Relaxed structures from a DFT study of interstitial Ta in La2O3 (P-3m1)

They can include metastable forms and reference structures, such as a clean host or a free molecule. Learned potentials proposed many of the starting structures, and made any amorphous part.

A periodic cell (La24O36Ta, charge +5), relaxed in DD-RSH-CAM:
61
Lattice="7.8705 0 -6.1266 -3.9353 6.8161 -6.1266 3.9353 6.8161 6.1266" pbc="T T T"
Ta 3.923 6.858 -9.214
O 5.383 5.996 -8.151
O 2.461 6.029 -8.143
O 3.942 8.488 -8.104
La 3.902 4.38 -7.06
La 6.066 8.007 -6.981
La 1.82 8.06 -6.97
O -0.039 6.818 -6.154
O 5.888 10.233 -6.155
O 5.871 3.454 -6.12
O 3.931 6.783 -5.609
La 7.893 2.459 -5.337
La -1.846 5.561 -5.26
La 5.737 12.429 -5.271
La 2.006 5.673 -4.465
La 5.87 5.678 -4.471
La 3.926 9.064 -4.471
La 4.134 2.093 -4.442
La -0.286 9.012 -4.433
La 7.944 9.339 -4.448
O 6.443 0.874 -4.19
O -2.504 7.665 -4.183
O 7.844 11.964 -4.136
O 7.869 4.345 -4.027
O -0.156 4.629 -4.01
O 1.823 8.036 -4.023
O 6.039 8.027 -4.022
O 4.097 11.443 -4.007
O 3.924 4.384 -3.945
O 9.692 5.603 -2.185
O 5.938 5.657 -2.154
O 3.943 9.127 -2.16
O 7.875 9.259 -2.162
O 2.1 12.408 -2.184
O 4.102 2.166 -2.143
O -0.003 2.44 -2.108
O 1.93 5.675 -2.15
O -0.17 8.989 -2.143
La 1.952 1.113 -1.687
La 7.805 4.265 -1.727
La -0.195 4.755 -1.725
La 9.85 7.913 -1.691
La 0.002 11.387 -1.695
La 4.186 11.438 -1.716
La 3.91 4.508 -1.488
La 5.939 7.936 -1.497
La 1.954 7.989 -1.498
O 6.058 3.486 -0.077
O 0.003 6.668 -0.07
O 5.784 10.336 -0.071
O 2.114 3.33 0.041
O 3.952 6.844 -0.013
O 7.891 6.984 0.043
O 1.822 10.157 0.038
La 5.915 5.644 1.456
La 1.927 5.684 1.455
La 3.968 9.107 1.461
O 3.928 4.504 2.115
O 1.95 7.98 2.125
O 5.94 7.972 2.129
O 3.932 6.785 5.563

A periodic cell (La24O36Ta, charge +4, net moment 1 μB), relaxed in DD-RSH-CAM:
61
Lattice="7.8705 0 -6.1266 -3.9353 6.8161 -6.1266 3.9353 6.8161 6.1266" pbc="T T T"
Ta 3.936 6.859 -9.215
O 5.471 5.903 -8.164
O 2.452 6.02 -8.173
O 3.876 8.616 -8.131
La 3.93 4.357 -7.156
La 5.999 8.005 -7.098
La 1.824 8.086 -7.041
O -0.031 6.81 -6.155
O 5.901 10.246 -6.151
O 5.871 3.462 -6.134
O 3.947 6.813 -5.662
La 7.861 2.485 -5.262
La -1.842 5.529 -5.201
La 5.813 12.45 -5.121
La 4.135 2.103 -4.451
La 2.017 5.68 -4.501
La 5.869 5.702 -4.495
La -0.258 9.031 -4.474
La 3.934 9.068 -4.485
La 7.933 9.306 -4.478
O 6.366 0.995 -4.165
O -2.495 7.664 -4.175
O 7.923 11.819 -4.09
O 3.927 4.405 -3.955
O 7.865 4.406 -4.027
O -0.108 4.606 -4.016
O 1.836 8.032 -4.029
O 6.008 8.024 -3.983
O 4.096 11.431 -3.965
O 9.719 5.605 -2.234
O 1.931 5.69 -2.168
O 5.921 5.66 -2.162
O -0.177 8.998 -2.184
O 3.931 9.118 -2.162
O 7.874 9.191 -2.162
O 2.083 12.412 -2.168
O 4.049 2.188 -2.136
O -0.006 2.414 -2.103
La 1.938 1.106 -1.654
La 7.814 4.309 -1.694
La -0.199 4.747 -1.717
La 9.849 7.886 -1.668
La -0.015 11.382 -1.677
La 4.159 11.419 -1.675
La 3.903 4.526 -1.498
La 5.927 7.931 -1.496
La 1.933 7.995 -1.511
O 6.017 3.498 -0.056
O -0.002 6.728 -0.078
O 5.802 10.309 -0.094
O 3.95 6.837 -0.012
O 7.896 6.919 0.048
O 1.858 10.144 0.02
O 2.101 3.352 0.056
La 5.933 5.638 1.47
La 1.939 5.69 1.451
La 3.971 9.09 1.477
O 3.938 4.509 2.119
O 1.965 7.976 2.131
O 5.937 7.957 2.146
O 3.901 6.751 5.623

A periodic cell (La24O36Ta, charge +3, net moment 2 μB), relaxed in DD-RSH-CAM:
61
Lattice="7.8705 0 -6.1266 -3.9353 6.8161 -6.1266 3.9353 6.8161 6.1266" pbc="T T T"
O 3.862 6.836 -12.127
O 1.973 5.652 -8.303
O 5.915 5.727 -8.317
O 3.804 9.138 -8.095
La 3.993 4.477 -7.681
La 5.836 8 -7.701
La 1.973 7.682 -7.224
O 5.931 3.395 -6.309
O -0.046 6.714 -6.161
O 6.02 10.201 -6.153
O 3.967 6.621 -6.062
O 2.077 3.443 -6.001
O 7.907 6.675 -5.994
La 3.895 2.204 -4.785
La 7.971 2.219 -4.8
La 5.924 5.733 -4.758
La -1.925 5.665 -4.611
La -0.012 9.045 -4.563
La 4.005 9.061 -4.567
La 7.885 9.084 -4.608
La 2.084 5.515 -4.5
La 6.006 12.622 -4.498
O 1.996 7.922 -4.142
O 3.97 11.35 -4.095
O 0.031 4.514 -3.96
O 5.908 7.908 -3.952
O -1.962 7.97 -3.952
O 7.897 11.346 -3.956
O 5.94 1.549 -3.754
O 4.304 4.306 -3.739
O 7.546 4.301 -3.739
Ta 5.932 3.376 -2.582
O 0.095 2.234 -2.174
O 1.982 5.698 -2.188
O 9.891 5.655 -2.186
O 7.849 9.022 -2.178
O 0.019 9.054 -2.196
O 3.966 9.063 -2.199
O 1.988 12.483 -2.198
O 4.11 2.327 -1.995
O 5.938 5.5 -2.026
La 2.106 1.148 -1.58
La -0.035 4.53 -1.557
La 5.908 7.825 -1.577
La 9.895 7.982 -1.559
La 1.993 7.965 -1.514
La 0.049 11.322 -1.514
La 3.933 11.328 -1.517
La 8.123 4.634 -1.131
La 3.756 4.665 -1.141
O 5.917 3.416 -0.391
O 1.991 10.199 -0.078
O 3.924 6.871 -0.029
O 1.87 3.482 0.069
O 8.044 6.865 0.066
La 3.958 9.049 1.521
La 1.834 5.65 1.622
La 5.917 5.694 1.561
O 3.952 4.522 2.041
O 1.987 7.932 2.168
O 5.967 7.923 2.172

A periodic cell (La24O36Ta, charge +2, net moment 3 μB), relaxed in DD-RSH-CAM:
61
Lattice="7.8705 0 -6.1266 -3.9353 6.8161 -6.1266 3.9353 6.8161 6.1266" pbc="T T T"
Ta 3.936 6.818 -9.193
O 2.184 5.799 -8.302
O 5.697 5.811 -8.307
O 3.931 8.847 -8.308
La 3.942 4.405 -7.372
La 1.845 8.022 -7.372
La 6.024 8.028 -7.368
O 5.905 3.413 -6.128
O 0.002 6.818 -6.127
O 5.902 10.226 -6.128
O 3.939 6.821 -5.829
La 7.865 2.416 -4.884
La -1.842 5.614 -4.885
La 5.784 12.424 -4.887
La 4.04 2.166 -4.518
La 2.022 5.694 -4.537
La 5.868 5.725 -4.536
La 3.917 9.039 -4.534
La -0.147 9.051 -4.52
La 7.914 9.232 -4.518
O 6.11 1.009 -3.952
O 7.848 4.519 -3.969
O -0.01 4.577 -3.972
O -2.182 7.836 -3.958
O 3.973 11.357 -3.967
O 7.877 11.604 -3.951
O 3.946 4.47 -3.939
O 1.897 7.983 -3.94
O 5.964 8.001 -3.939
O 3.947 2.242 -2.16
O -0.01 2.35 -2.191
O 9.778 5.634 -2.192
O 1.959 5.689 -2.151
O 5.903 5.672 -2.151
O -0.037 9.095 -2.163
O 7.896 9.117 -2.16
O 2.041 12.469 -2.188
O 3.944 9.099 -2.149
La 1.913 1.127 -1.594
La 7.827 4.403 -1.612
La -0.102 4.656 -1.614
La 9.876 7.909 -1.595
La 0.02 11.414 -1.596
La 4.085 11.399 -1.611
La 3.916 4.536 -1.493
La 5.923 7.944 -1.494
La 1.968 7.98 -1.494
O 5.937 3.403 -0.063
O -0.018 6.802 -0.061
O 5.901 10.248 -0.062
O 3.937 6.818 -0.002
O 1.972 3.387 0.057
O 7.888 6.832 0.058
O 1.934 10.23 0.059
La 1.95 5.692 1.491
La 5.902 5.657 1.491
La 3.957 9.098 1.49
O 3.927 4.537 2.146
O 5.914 7.947 2.148
O 1.968 7.963 2.147
O 3.933 6.814 5.825

A periodic cell (La24O36Ta, charge +1), relaxed in DD-RSH-CAM:
61
Lattice="7.8705 0 -6.1266 -3.9353 6.8161 -6.1266 3.9353 6.8161 6.1266" pbc="T T T"
O 6.134 5.835 -8.456
O 3.926 9.11 -8.326
O 1.977 5.715 -8.163
La 4.091 4.588 -7.723
La 2.019 8.008 -7.678
La 5.837 8.025 -7.55
O 5.871 3.481 -6.224
O 4.042 6.829 -6.175
O 5.983 10.246 -6.222
O 7.783 0.074 -6.103
O 2.088 10.295 -6.101
O 7.88 6.829 -6.004
O 0.013 6.823 -5.649
La -2.115 5.621 -4.891
La 2.124 5.596 -4.89
La 0.028 9.271 -4.896
La 7.966 2.233 -4.586
La 3.941 2.262 -4.6
La 5.958 5.699 -4.584
La 3.86 9.062 -4.581
La 7.865 9.062 -4.586
La 5.897 12.529 -4.598
O 7.885 4.523 -3.954
O 0.004 4.675 -4.003
O -1.851 7.915 -4.009
O 1.883 7.904 -4.007
O 5.883 7.98 -3.953
O 5.912 1.164 -3.929
O 3.994 4.499 -3.932
O 3.958 11.374 -3.926
O 7.812 11.362 -3.933
Ta 0.012 6.835 -3.378
O 1.751 5.822 -2.33
O 0.02 8.838 -2.321
O 0.015 2.266 -2.195
O 5.906 5.695 -2.173
O 9.852 5.688 -2.172
O 3.964 9.115 -2.193
O 7.888 9.109 -2.174
O 3.935 2.27 -2.027
O 2.001 12.504 -2.03
La 1.92 1.159 -1.553
La 3.848 4.667 -1.598
La -0.034 11.237 -1.595
La 3.974 11.319 -1.552
La 7.868 4.567 -1.522
La 5.931 7.97 -1.523
La 9.848 7.952 -1.523
La 0 4.467 -1.422
La 2.07 8.006 -1.421
O 3.919 6.763 -0.097
O 1.937 3.513 -0.046
O 7.883 6.83 0.04
O 5.907 10.121 0.021
O 1.927 10.16 -0.047
La 1.953 5.728 1.544
La 5.941 5.699 1.527
La 3.954 9.201 1.547
O 3.975 4.621 2.197
O 2.008 7.987 2.171
O 5.908 7.957 2.198

A periodic cell (La24O36Ta, charge +3), relaxed in DD-RSH-CAM:
61
Lattice="7.8705 0 -6.1266 -3.9353 6.8161 -6.1266 3.9353 6.8161 6.1266" pbc="T T T"
Ta 3.938 6.819 -9.192
O 5.544 5.785 -8.188
O 3.839 8.744 -8.214
O 2.47 5.99 -8.144
La 3.972 4.316 -7.19
La 5.921 7.976 -7.232
La 1.83 8.127 -7.139
O 5.904 3.415 -6.13
O 0.005 6.816 -6.128
O 5.903 10.228 -6.13
O 3.991 6.884 -5.702
La 7.831 2.509 -5.069
La -1.824 5.506 -5.124
La 5.887 12.475 -5.019
La 2.028 5.709 -4.527
La 5.88 5.742 -4.493
La -0.211 9.048 -4.496
La 3.957 9.079 -4.484
La 7.905 9.269 -4.505
La 4.107 2.103 -4.449
O 6.264 1.038 -4.072
O -2.47 7.645 -4.122
O 3.938 4.432 -3.987
O 7.865 4.489 -3.981
O -0.049 4.592 -4.012
O 1.864 8.034 -4.003
O 7.974 11.709 -4.046
O 5.987 8.017 -3.9
O 4.099 11.439 -3.918
O 9.754 5.617 -2.231
O 1.947 5.699 -2.179
O -0.166 9.012 -2.212
O 3.986 2.223 -2.118
O -0.002 2.388 -2.14
O 5.898 5.659 -2.147
O 3.922 9.121 -2.14
O 7.878 9.149 -2.15
O 2.073 12.419 -2.123
La -0.17 4.718 -1.681
La 1.907 1.111 -1.603
La 7.833 4.368 -1.627
La 9.861 7.891 -1.638
La -0.021 11.373 -1.647
La 4.148 11.404 -1.634
La 3.9 4.553 -1.502
La 5.924 7.93 -1.468
La 1.918 8 -1.509
O 0.007 6.747 -0.054
O 5.826 10.278 -0.093
O 5.993 3.488 -0.025
O 3.936 6.818 -0.003
O 1.881 10.142 0.024
O 2.047 3.359 0.093
O 7.866 6.887 0.053
La 5.951 5.638 1.506
La 1.951 5.708 1.466
La 3.971 9.077 1.499
O 3.951 4.514 2.137
O 1.97 7.978 2.144
O 5.927 7.936 2.177
O 3.878 6.75 5.696

A periodic cell (La24O36Ta, charge +2, net moment 1 μB), relaxed in DD-RSH-CAM:
61
Lattice="7.8705 0 -6.1266 -3.9353 6.8161 -6.1266 3.9353 6.8161 6.1266" pbc="T T T"
O 6.204 5.883 -8.465
O 3.938 9.089 -8.297
O 1.983 5.707 -8.161
La 4.103 4.582 -7.745
La 2.006 8.005 -7.674
La 5.826 8.032 -7.487
O 5.891 3.502 -6.236
O 4.047 6.784 -6.174
O 5.995 10.214 -6.228
O 7.782 0.073 -6.102
O 7.899 6.82 -5.96
O 0.031 6.832 -5.676
La -2.122 5.623 -4.936
La 2.168 5.557 -4.938
La 0.019 9.317 -4.934
La 7.968 2.222 -4.56
La 3.941 2.251 -4.596
La 5.976 5.693 -4.576
La 3.851 9.066 -4.558
La 7.868 9.057 -4.571
La 5.892 12.534 -4.594
O -1.828 7.905 -4.05
O 0.003 4.694 -4.042
O 1.863 7.898 -4.043
O 5.867 7.982 -3.956
O 5.914 1.163 -3.923
O 3.983 4.514 -3.939
O 7.894 4.507 -3.936
O 3.956 11.366 -3.925
O 7.833 11.372 -3.938
Ta 0.012 6.828 -3.456
O 1.699 5.834 -2.351
O -0.008 8.765 -2.338
O 0.013 2.292 -2.187
O 5.912 5.699 -2.169
O 9.855 5.687 -2.154
O 3.942 9.108 -2.183
O 7.881 9.112 -2.162
O 3.931 2.279 -2.029
O 1.997 12.506 -2.019
La 1.917 1.164 -1.56
La 3.856 4.677 -1.604
La -0.041 11.236 -1.595
La 3.968 11.32 -1.551
La 7.871 4.566 -1.513
La 5.925 7.97 -1.526
La 9.851 7.953 -1.507
La 0.007 4.467 -1.383
La 2.048 7.991 -1.404
O 3.893 6.752 -0.104
O 1.892 10.144 -0.056
O 1.954 3.535 -0.046
O 5.983 3.502 0.031
O 5.929 10.162 0.037
O 7.877 6.837 0.058
La 5.944 5.707 1.527
La 1.958 5.734 1.564
La 3.944 9.205 1.555
O 3.986 4.601 2.205
O 2.016 7.995 2.194
O 5.896 7.967 2.195

A periodic cell (La24O36Ta, charge +4, net moment 1 μB), relaxed in HSE06:
61
Lattice="7.8705 0 -6.1266 -3.9353 6.8161 -6.1266 3.9353 6.8161 6.1266" pbc="T T T"
O 5.91 5.821 -8.294
O 1.973 5.819 -8.229
O 3.474 9.225 -8.088
La 3.965 4.524 -7.753
La 5.709 8.122 -7.794
La 1.971 7.743 -6.989
O 5.893 3.414 -6.58
O -0.132 6.86 -6.174
O 5.889 10.129 -6.169
O 1.961 3.49 -6.056
O 3.967 6.764 -6.118
O 7.768 13.54 -6.076
O 1.996 10.284 -5.633
La 8.015 2.14 -5.212
La 3.837 2.221 -5.153
La 5.915 5.865 -5.097
La -1.939 5.697 -4.632
La 7.848 9.11 -4.635
La 0.026 9.117 -4.475
La 3.925 9.15 -4.466
La 2.164 5.476 -4.418
La 5.961 12.73 -4.441
O 5.962 1.605 -4.122
O 7.402 4.21 -4.077
O 4.366 4.324 -4.087
O 0.034 4.536 -3.96
O 1.972 7.808 -4.021
O 5.9 7.852 -3.965
O -2.08 8.035 -3.988
O 7.852 11.381 -3.965
O 4.055 11.434 -3.899
Ta 5.904 3.364 -3.038
O 9.683 5.611 -2.159
O 0.131 2.194 -2.099
O 2.072 5.618 -2.112
O 7.764 9.015 -2.14
O -0.032 9.084 -2.143
O 3.938 9.066 -2.131
O 1.966 12.53 -2.119
O 4.448 2.551 -1.955
O 5.852 5.223 -2.037
La 2.224 1.192 -1.648
La -0.047 4.546 -1.621
La 5.838 7.734 -1.642
La 9.841 7.97 -1.636
La 1.935 7.95 -1.472
La -0.027 11.4 -1.465
La 3.963 11.351 -1.447
La 7.965 4.588 -1.007
La 3.811 4.69 -0.929
O 1.997 3.415 0.028
O 7.873 6.794 0.023
O 4.034 6.897 -0.015
O 1.956 10.205 0.011
O 0.1 6.748 0.087
La 3.968 9.048 1.506
La 1.741 5.623 1.673
La 5.917 5.66 1.672
O 3.818 4.629 2.167
O 1.972 7.924 2.161
O 6.074 8.039 2.182

A periodic cell (La24O36Ta, charge +4, net moment 1 μB), relaxed in DD-RSH-CAM:
61
Lattice="7.8705 0 -6.1266 -3.9353 6.8161 -6.1266 3.9353 6.8161 6.1266" pbc="T T T"
O 5.91 5.824 -8.295
O 1.978 5.817 -8.225
O 3.472 9.227 -8.09
La 3.972 4.519 -7.76
La 5.701 8.133 -7.806
La 1.975 7.74 -6.995
O 5.89 3.407 -6.59
O -0.132 6.876 -6.177
O 5.878 10.124 -6.168
O 1.971 3.493 -6.055
O 3.97 6.761 -6.122
O 7.756 13.545 -6.074
O 2.003 10.291 -5.626
La 8.015 2.138 -5.207
La 3.837 2.22 -5.151
La 5.913 5.867 -5.092
La -1.939 5.697 -4.629
La 7.85 9.108 -4.629
La 0.033 9.121 -4.47
La 3.92 9.154 -4.462
La 2.171 5.469 -4.412
La 5.964 12.738 -4.43
O 5.96 1.607 -4.122
O 7.384 4.202 -4.081
O 4.369 4.321 -4.091
O 0.036 4.537 -3.958
O 1.973 7.805 -4.024
O 5.897 7.852 -3.966
O -2.077 8.036 -3.992
O 7.853 11.379 -3.965
O 4.058 11.436 -3.891
Ta 5.901 3.364 -3.039
O 9.678 5.609 -2.156
O 0.133 2.191 -2.098
O 2.074 5.618 -2.11
O 7.76 9.012 -2.142
O -0.033 9.085 -2.145
O 3.938 9.068 -2.133
O 1.965 12.532 -2.118
O 5.851 5.221 -2.039
O 4.462 2.56 -1.95
La 2.233 1.195 -1.654
La -0.053 4.542 -1.624
La 5.833 7.727 -1.65
La 9.84 7.972 -1.647
La 1.934 7.954 -1.48
La -0.03 11.402 -1.47
La 3.964 11.356 -1.446
La 7.961 4.585 -1.011
La 3.813 4.691 -0.931
O 1.997 3.418 0.03
O 7.871 6.791 0.025
O 4.041 6.891 -0.015
O 1.954 10.204 0.012
O 0.101 6.73 0.089
La 3.973 9.048 1.51
La 1.729 5.625 1.687
La 5.917 5.654 1.68
O 3.814 4.632 2.166
O 1.976 7.925 2.159
O 6.078 8.038 2.183
